Relaxed structures: Cu2ZnSiTe4

In Cu2ZnSiTe4, one Cu atom in 8 was replaced by Ga, In or Sb. All runs used one cell of 32 atoms, in which the atoms and the lattice relaxed.

Cu2ZnSiTe4 (I-42m), relaxed in GAM (VASP):
{"group": "I-42m", "cell": {"a": 6.148, "c": 12.238}, "sites": [["Cu", "4d", 0, 0.5, 0.25], ["Si", "2b", 0, 0, 0.5], ["Te", "8i", 0.2348, 0.2348, 0.6264], ["Zn", "2a", 0, 0, 0]]}

Ga substituting for Cu in Cu2ZnSiTe4 (I-42m), 1 in 8, relaxed in r2SCAN (our DFT code):
{"group": "I-4", "cell": {"a": 8.562, "c": 23.815}, "sites": [["Cu", "2a", 0, 0, 0], ["Cu", "2b", 0, 0, 0.5], ["Cu", "2c", 0, 0.5, 0.25], ["Cu", "4e", 0, 0, 0.2536], ["Cu", "4f", 0, 0.5, 0.0007], ["Ga", "2d", 0, 0.5, 0.75], ["Si", "8g", 0.2438, 0.2486, 0.375], ["Te", "8g", 0.0002, 0.2524, 0.3104], ["Te", "8g", 0.0032, 0.7608, 0.8125], ["Te", "8g", 0.0077, 0.7496, 0.559], ["Te", "8g", 0.0086, 0.7507, 0.0596], ["Zn", "8g", 0.2408, 0.7511, 0.3788]]}

Ga substituting for Cu in Cu2ZnSiTe4 (I-42m), 1 in 8, relaxed in PBEsol (our DFT code):
{"group": "I-4", "cell": {"a": 8.514, "c": 23.533}, "sites": [["Cu", "2a", 0, 0, 0], ["Cu", "2b", 0, 0, 0.5], ["Cu", "2c", 0, 0.5, 0.25], ["Cu", "4e", 0, 0, 0.2541], ["Cu", "4f", 0, 0.5, 0.0007], ["Ga", "2d", 0, 0.5, 0.75], ["Si", "8g", 0.2443, 0.2488, 0.3754], ["Te", "8g", 0.0004, 0.2528, 0.3099], ["Te", "8g", 0.0025, 0.7638, 0.8127], ["Te", "8g", 0.0061, 0.7495, 0.5583], ["Te", "8g", 0.0069, 0.7506, 0.0589], ["Zn", "8g", 0.2413, 0.7512, 0.3787]]}

Ga substituting for Cu in Cu2ZnSiTe4 (I-42m), 1 in 8, relaxed in GAM (VASP):
{"group": "I-4", "cell": {"a": 8.769, "c": 24.889}, "sites": [["Cu", "2a", 0, 0, 0], ["Cu", "2b", 0, 0, 0.5], ["Cu", "2c", 0, 0.5, 0.25], ["Cu", "4e", 0, 0, 0.2533], ["Cu", "4f", 0, 0.5, 0.5036], ["Ga", "2d", 0, 0.5, 0.75], ["Si", "8g", 0.2434, 0.7451, 0.1221], ["Te", "8g", 0.0122, 0.7448, 0.0582], ["Te", "8g", 0.0154, 0.2523, 0.3127], ["Te", "8g", 0.017, 0.2309, 0.8191], ["Te", "8g", 0.0173, 0.7521, 0.5621], ["Zn", "8g", 0.2424, 0.7484, 0.3781]]}

In substituting for Cu in Cu2ZnSiTe4 (I-42m), 1 in 8, relaxed in r2SCAN (our DFT code):
{"group": "I-4", "cell": {"a": 8.605, "c": 23.878}, "sites": [["Cu", "2a", 0, 0, 0], ["Cu", "2b", 0, 0, 0.5], ["Cu", "2c", 0, 0.5, 0.25], ["Cu", "4e", 0, 0, 0.2541], ["Cu", "4f", 0, 0.5, 0.5011], ["In", "2d", 0, 0.5, 0.75], ["Si", "8g", 0.2412, 0.2501, 0.3753], ["Te", "8g", 0.0017, 0.7473, 0.3104], ["Te", "8g", 0.0052, 0.7699, 0.816], ["Te", "8g", 0.0088, 0.7511, 0.5593], ["Te", "8g", 0.0101, 0.7485, 0.0583], ["Zn", "8g", 0.2372, 0.7494, 0.3804]]}

In substituting for Cu in Cu2ZnSiTe4 (I-42m), 1 in 8, relaxed in PBEsol (our DFT code):
{"group": "I-4", "cell": {"a": 8.553, "c": 23.578}, "sites": [["Cu", "2a", 0, 0, 0], ["Cu", "2b", 0, 0, 0.5], ["Cu", "2c", 0, 0.5, 0.25], ["Cu", "4e", 0, 0, 0.2546], ["Cu", "4f", 0, 0.5, 0.501], ["In", "2d", 0, 0.5, 0.75], ["Si", "8g", 0.242, 0.2503, 0.3756], ["Te", "8g", 0.0014, 0.7469, 0.3099], ["Te", "8g", 0.0044, 0.7734, 0.8163], ["Te", "8g", 0.0075, 0.7508, 0.5586], ["Te", "8g", 0.0088, 0.7487, 0.0576], ["Zn", "8g", 0.2376, 0.7493, 0.3804]]}

In substituting for Cu in Cu2ZnSiTe4 (I-42m), 1 in 8, relaxed in GAM (VASP):
{"group": "I-4", "cell": {"a": 8.832, "c": 24.795}, "sites": [["Cu", "2a", 0, 0, 0], ["Cu", "2b", 0, 0, 0.5], ["Cu", "2c", 0, 0.5, 0.25], ["Cu", "4e", 0, 0, 0.2562], ["Cu", "4f", 0, 0.5, 0.5028], ["In", "2d", 0, 0.5, 0.75], ["Si", "8g", 0.2437, 0.2547, 0.3782], ["Te", "8g", 0.0129, 0.7459, 0.0585], ["Te", "8g", 0.0141, 0.225, 0.8191], ["Te", "8g", 0.0146, 0.2535, 0.3129], ["Te", "8g", 0.0156, 0.7515, 0.5618], ["Zn", "8g", 0.2383, 0.7483, 0.3789]]}

In substituting for Cu in Cu2ZnSiTe4 (I-42m), 1 in 8, relaxed in HSE06 (our DFT code):
{"group": "I-4", "cell": {"a": 8.619, "c": 24.073}, "sites": [["Cu", "2a", 0, 0, 0], ["Cu", "2b", 0, 0, 0.5], ["Cu", "2c", 0, 0.5, 0.25], ["Cu", "4e", 0, 0, 0.2542], ["Cu", "4f", 0, 0.5, 0.501], ["In", "2d", 0, 0.5, 0.75], ["Si", "8g", 0.2418, 0.2509, 0.3761], ["Te", "8g", 0.0008, 0.7675, 0.8162], ["Te", "8g", 0.0031, 0.2526, 0.3112], ["Te", "8g", 0.0097, 0.7489, 0.0593], ["Te", "8g", 0.0102, 0.7508, 0.5602], ["Zn", "8g", 0.2366, 0.7506, 0.3797]]}

Sb substituting for Cu in Cu2ZnSiTe4 (I-42m), 1 in 8, relaxed in r2SCAN (our DFT code):
{"group": "I-4", "cell": {"a": 8.61, "c": 24.089}, "sites": [["Cu", "2a", 0, 0, 0], ["Cu", "2b", 0, 0, 0.5], ["Cu", "2c", 0, 0.5, 0.25], ["Cu", "4e", 0, 0, 0.2564], ["Cu", "4f", 0, 0.5, 0.5046], ["Sb", "2d", 0, 0.5, 0.75], ["Si", "8g", 0.242, 0.2568, 0.3784], ["Te", "8g", 0.0011, 0.2156, 0.8198], ["Te", "8g", 0.0041, 0.7448, 0.0559], ["Te", "8g", 0.0046, 0.2541, 0.311], ["Te", "8g", 0.0082, 0.7531, 0.5605], ["Zn", "8g", 0.2356, 0.7484, 0.3799]]}

Sb substituting for Cu in Cu2ZnSiTe4 (I-42m), 1 in 8, relaxed in PBEsol (our DFT code):
{"group": "I-4", "cell": {"a": 8.569, "c": 23.695}, "sites": [["Cu", "2a", 0, 0, 0], ["Cu", "2b", 0, 0, 0.5], ["Cu", "2c", 0, 0.5, 0.25], ["Cu", "4e", 0, 0, 0.2585], ["Cu", "4f", 0, 0.5, 0.5041], ["Sb", "2d", 0, 0.5, 0.75], ["Si", "8g", 0.2436, 0.2557, 0.3781], ["Te", "8g", 0.0007, 0.7885, 0.8186], ["Te", "8g", 0.004, 0.2554, 0.3108], ["Te", "8g", 0.004, 0.7457, 0.0555], ["Te", "8g", 0.0063, 0.7527, 0.5598], ["Zn", "8g", 0.2366, 0.7478, 0.3799]]}

Sb substituting for Cu in Cu2ZnSiTe4 (I-42m), 1 in 8, relaxed in GAM (VASP):
{"group": "I-4", "cell": {"a": 8.817, "c": 25.037}, "sites": [["Cu", "2a", 0, 0, 0], ["Cu", "2b", 0, 0, 0.5], ["Cu", "2c", 0, 0.5, 0.25], ["Cu", "4e", 0, 0, 0.2566], ["Cu", "4f", 0, 0.5, 0.5037], ["Sb", "2d", 0, 0.5, 0.75], ["Si", "8g", 0.2418, 0.2558, 0.3788], ["Te", "8g", 0.0114, 0.745, 0.0582], ["Te", "8g", 0.012, 0.2246, 0.8207], ["Te", "8g", 0.0126, 0.2538, 0.3133], ["Te", "8g", 0.0159, 0.7527, 0.5617], ["Zn", "8g", 0.2357, 0.7496, 0.3798]]}

Sb substituting for Cu in Cu2ZnSiTe4 (I-42m), 1 in 8, relaxed in HSE06 (our DFT code):
{"group": "I-4", "cell": {"a": 8.625, "c": 24.226}, "sites": [["Cu", "2a", 0, 0, 0], ["Cu", "2b", 0, 0, 0.5], ["Cu", "2c", 0, 0.5, 0.25], ["Cu", "4e", 0, 0, 0.2578], ["Cu", "4f", 0, 0.5, 0.5042], ["Sb", "2d", 0, 0.5, 0.75], ["Si", "8g", 0.2429, 0.7434, 0.1215], ["Te", "8g", 0.0044, 0.2163, 0.8193], ["Te", "8g", 0.0057, 0.7453, 0.0569], ["Te", "8g", 0.0089, 0.2549, 0.3122], ["Te", "8g", 0.0102, 0.7525, 0.5615], ["Zn", "8g", 0.2362, 0.7484, 0.3796]]}
